Relaxed structures: Mo2C

In Mo2C, every Mo atom was replaced by Nb or W. Each began in the structure of Mo2C, and the atoms and the lattice relaxed within its symmetry.

Nb2C (Pbcn), relaxed in PBE (VASP):
{"group": "Pbcn", "cell": {"a": 4.97, "b": 6.249, "c": 5.435}, "sites": [["C", "4c", 0, 0.3764, 0.75], ["Nb", "8d", 0.2477, 0.1213, 0.5778]]}

Nb2C (Pbcn), held on the lattice of Mo2C, relaxed in PBE (VASP):
{"group": "Pbcn", "cell": {"a": 4.744, "b": 6.069, "c": 5.224}, "sites": [["C", "4c", 0, 0.3802, 0.75], ["Nb", "8d", 0.2418, 0.122, 0.5772]]}
